Relaxed structures: MgCdZn2Se4

In MgCdZn2Se4, one Mg atom in 4 was replaced by Be, In or Hg. All runs used one cell of 32 atoms, in which the atoms and the lattice relaxed.

Be substituting for Mg in MgCdZn2Se4 (Pmm2), 1 in 4, relaxed in r2SCAN (our DFT code):
{"group": "Fmm2", "cell": {"a": 8.195, "b": 16.375, "c": 23.285}, "sites": [["Be", "4a", 0, 0, 0.0065], ["Cd", "16e", 0.2461, 0.1214, 0.8743], ["Mg", "4a", 0, 0, 0.5058], ["Mg", "8c", 0, 0.2454, 0.0051], ["Se", "8b", 0.25, 0.25, 0.1842], ["Se", "8b", 0.25, 0.25, 0.4413], ["Se", "8c", 0, 0.113, 0.0639], ["Se", "8c", 0, 0.1242, 0.3044], ["Se", "8c", 0, 0.1248, 0.8021], ["Se", "8c", 0, 0.1274, 0.5689], ["Se", "8d", 0.2278, 0, 0.9494], ["Se", "8d", 0.249, 0, 0.1861], ["Zn", "4a", 0, 0, 0.2453], ["Zn", "4a", 0, 0, 0.7438], ["Zn", "8c", 0, 0.2496, 0.244], ["Zn", "16e", 0.2468, 0.1231, 0.1257]]}

Be substituting for Mg in MgCdZn2Se4 (Pmm2), 1 in 4, relaxed in PBEsol (our DFT code):
{"group": "Fmm2", "cell": {"a": 8.154, "b": 16.29, "c": 23.118}, "sites": [["Be", "4a", 0, 0, 0.4937], ["Cd", "16e", 0.2459, 0.1212, 0.6259], ["Mg", "4a", 0, 0, 0.9946], ["Mg", "8c", 0, 0.2452, 0.495], ["Se", "8b", 0.25, 0.25, 0.0595], ["Se", "8b", 0.25, 0.25, 0.3157], ["Se", "8c", 0, 0.1123, 0.4359], ["Se", "8c", 0, 0.1241, 0.1953], ["Se", "8c", 0, 0.1248, 0.6979], ["Se", "8c", 0, 0.1274, 0.9307], ["Se", "8d", 0.2264, 0, 0.5509], ["Se", "8d", 0.2489, 0, 0.3137], ["Zn", "4a", 0, 0, 0.2545], ["Zn", "4a", 0, 0, 0.7561], ["Zn", "8c", 0, 0.2495, 0.2557], ["Zn", "16e", 0.2466, 0.1231, 0.3742]]}

Be substituting for Mg in MgCdZn2Se4 (Pmm2), 1 in 4, relaxed in HSE06 (our DFT code):
{"group": "Fmm2", "cell": {"a": 8.226, "b": 16.448, "c": 23.337}, "sites": [["Be", "4a", 0, 0, 0.0059], ["Cd", "16e", 0.246, 0.1217, 0.8747], ["Mg", "4a", 0, 0, 0.5054], ["Mg", "8c", 0, 0.2452, 0.0049], ["Se", "8b", 0.25, 0.25, 0.184], ["Se", "8b", 0.25, 0.25, 0.4414], ["Se", "8c", 0, 0.1125, 0.0631], ["Se", "8c", 0, 0.1242, 0.3052], ["Se", "8c", 0, 0.1248, 0.8028], ["Se", "8c", 0, 0.1274, 0.5681], ["Se", "8d", 0.2273, 0, 0.9493], ["Se", "8d", 0.249, 0, 0.1861], ["Zn", "4a", 0, 0, 0.2458], ["Zn", "4a", 0, 0, 0.7442], ["Zn", "8c", 0, 0.2495, 0.2444], ["Zn", "16e", 0.2469, 0.123, 0.1253]]}

In substituting for Mg in MgCdZn2Se4 (Pmm2), 1 in 4, relaxed in r2SCAN (our DFT code):
{"group": "Fmm2", "cell": {"a": 8.301, "b": 16.538, "c": 23.78}, "sites": [["Cd", "16e", 0.2473, 0.1272, 0.13], ["In", "4a", 0, 0, 0.4971], ["Mg", "4a", 0, 0, 0.9926], ["Mg", "8c", 0, 0.2485, 0.9947], ["Se", "8b", 0.25, 0.25, 0.0582], ["Se", "8b", 0.25, 0.25, 0.3126], ["Se", "8c", 0, 0.1248, 0.9289], ["Se", "8c", 0, 0.1252, 0.6976], ["Se", "8c", 0, 0.1257, 0.1995], ["Se", "8c", 0, 0.1297, 0.4264], ["Se", "8d", 0.2336, 0, 0.0627], ["Se", "8d", 0.2491, 0, 0.8131], ["Zn", "4a", 0, 0, 0.256], ["Zn", "4a", 0, 0, 0.7549], ["Zn", "8c", 0, 0.2495, 0.7558], ["Zn", "16e", 0.2476, 0.1255, 0.8701]]}

In substituting for Mg in MgCdZn2Se4 (Pmm2), 1 in 4, relaxed in PBEsol (our DFT code):
{"group": "Fmm2", "cell": {"a": 8.255, "b": 16.434, "c": 23.644}, "sites": [["Cd", "16e", 0.2477, 0.1272, 0.1302], ["In", "4a", 0, 0, 0.4976], ["Mg", "4a", 0, 0, 0.992], ["Mg", "8c", 0, 0.2488, 0.9951], ["Se", "8b", 0.25, 0.25, 0.0592], ["Se", "8b", 0.25, 0.25, 0.3125], ["Se", "8c", 0, 0.1251, 0.6976], ["Se", "8c", 0, 0.1255, 0.9283], ["Se", "8c", 0, 0.1257, 0.1992], ["Se", "8c", 0, 0.1288, 0.4265], ["Se", "8d", 0.234, 0, 0.0628], ["Se", "8d", 0.2493, 0, 0.8128], ["Zn", "4a", 0, 0, 0.2557], ["Zn", "4a", 0, 0, 0.7548], ["Zn", "8c", 0, 0.2495, 0.7557], ["Zn", "16e", 0.2477, 0.1253, 0.8699]]}

In substituting for Mg in MgCdZn2Se4 (Pmm2), 1 in 4, relaxed in HSE06 (our DFT code):
{"group": "Fmm2", "cell": {"a": 8.336, "b": 16.621, "c": 23.841}, "sites": [["Cd", "16e", 0.2473, 0.127, 0.1295], ["In", "4a", 0, 0, 0.4971], ["Mg", "4a", 0, 0, 0.9928], ["Mg", "8c", 0, 0.2483, 0.9952], ["Se", "8b", 0.25, 0.25, 0.0585], ["Se", "8b", 0.25, 0.25, 0.3127], ["Se", "8c", 0, 0.125, 0.9296], ["Se", "8c", 0, 0.1251, 0.6968], ["Se", "8c", 0, 0.1257, 0.1987], ["Se", "8c", 0, 0.1295, 0.4276], ["Se", "8d", 0.2353, 0, 0.0621], ["Se", "8d", 0.2492, 0, 0.8132], ["Zn", "4a", 0, 0, 0.2556], ["Zn", "4a", 0, 0, 0.7546], ["Zn", "8c", 0, 0.2495, 0.7554], ["Zn", "16e", 0.2476, 0.1256, 0.8705]]}

Hg substituting for Mg in MgCdZn2Se4 (Pmm2), 1 in 4, relaxed in r2SCAN (our DFT code):
{"group": "Fmm2", "cell": {"a": 8.259, "b": 16.504, "c": 23.686}, "sites": [["Cd", "16e", 0.2497, 0.1259, 0.3709], ["Hg", "4a", 0, 0, 0.0059], ["Mg", "4a", 0, 0, 0.5064], ["Mg", "8c", 0, 0.2492, 0.505], ["Se", "8b", 0.25, 0.25, 0.187], ["Se", "8b", 0.25, 0.25, 0.4413], ["Se", "8c", 0, 0.125, 0.5705], ["Se", "8c", 0, 0.1251, 0.8019], ["Se", "8c", 0, 0.1251, 0.3015], ["Se", "8c", 0, 0.1294, 0.0726], ["Se", "8d", 0.2416, 0, 0.439], ["Se", "8d", 0.2497, 0, 0.6865], ["Zn", "4a", 0, 0, 0.2441], ["Zn", "4a", 0, 0, 0.7445], ["Zn", "8c", 0, 0.2499, 0.2444], ["Zn", "16e", 0.2484, 0.1252, 0.6291]]}

Hg substituting for Mg in MgCdZn2Se4 (Pmm2), 1 in 4, relaxed in PBEsol (our DFT code):
{"group": "Fmm2", "cell": {"a": 8.212, "b": 16.405, "c": 23.554}, "sites": [["Cd", "16e", 0.2496, 0.1257, 0.3707], ["Hg", "4a", 0, 0, 0.0056], ["Mg", "4a", 0, 0, 0.5064], ["Mg", "8c", 0, 0.2495, 0.5047], ["Se", "8b", 0.25, 0.25, 0.1872], ["Se", "8b", 0.25, 0.25, 0.4403], ["Se", "8c", 0, 0.1251, 0.3016], ["Se", "8c", 0, 0.1251, 0.802], ["Se", "8c", 0, 0.1253, 0.571], ["Se", "8c", 0, 0.1286, 0.0728], ["Se", "8d", 0.2427, 0, 0.4386], ["Se", "8d", 0.2497, 0, 0.6868], ["Zn", "4a", 0, 0, 0.2443], ["Zn", "4a", 0, 0, 0.7446], ["Zn", "8c", 0, 0.25, 0.2446], ["Zn", "16e", 0.2486, 0.1252, 0.6293]]}

Hg substituting for Mg in MgCdZn2Se4 (Pmm2), 1 in 4, relaxed in HSE06 (our DFT code):
{"group": "Fmm2", "cell": {"a": 8.295, "b": 16.583, "c": 23.733}, "sites": [["Cd", "16e", 0.2496, 0.1258, 0.3713], ["Hg", "4a", 0, 0, 0.0054], ["Mg", "4a", 0, 0, 0.506], ["Mg", "8c", 0, 0.2492, 0.5047], ["Se", "8b", 0.25, 0.25, 0.187], ["Se", "8b", 0.25, 0.25, 0.4412], ["Se", "8c", 0, 0.125, 0.5698], ["Se", "8c", 0, 0.1251, 0.8027], ["Se", "8c", 0, 0.1251, 0.3023], ["Se", "8c", 0, 0.1289, 0.0716], ["Se", "8d", 0.2422, 0, 0.4391], ["Se", "8d", 0.2497, 0, 0.6865], ["Zn", "4a", 0, 0, 0.2445], ["Zn", "4a", 0, 0, 0.7449], ["Zn", "8c", 0, 0.25, 0.2448], ["Zn", "16e", 0.2486, 0.1252, 0.6286]]}

Hg substituting for Mg in MgCdZn2Se4 (Pmm2), 1 in 4, relaxed in LDA (CP2K):
{"group": "Fmm2", "cell": {"a": 8.16, "b": 16.294, "c": 23.38}, "sites": [["Cd", "16e", 0.2493, 0.1255, 0.1296], ["Hg", "4a", 0, 0, 0.494], ["Mg", "4a", 0, 0, 0.9938], ["Mg", "8c", 0, 0.2497, 0.4953], ["Se", "8b", 0.25, 0.25, 0.06], ["Se", "8b", 0.25, 0.25, 0.3126], ["Se", "8c", 0, 0.125, 0.1988], ["Se", "8c", 0, 0.1251, 0.6982], ["Se", "8c", 0, 0.1255, 0.9287], ["Se", "8c", 0, 0.1281, 0.4265], ["Se", "8d", 0.2442, 0, 0.0615], ["Se", "8d", 0.2494, 0, 0.8131], ["Zn", "4a", 0, 0, 0.256], ["Zn", "4a", 0, 0, 0.7554], ["Zn", "8c", 0, 0.2499, 0.7554], ["Zn", "16e", 0.2483, 0.1252, 0.8704]]}
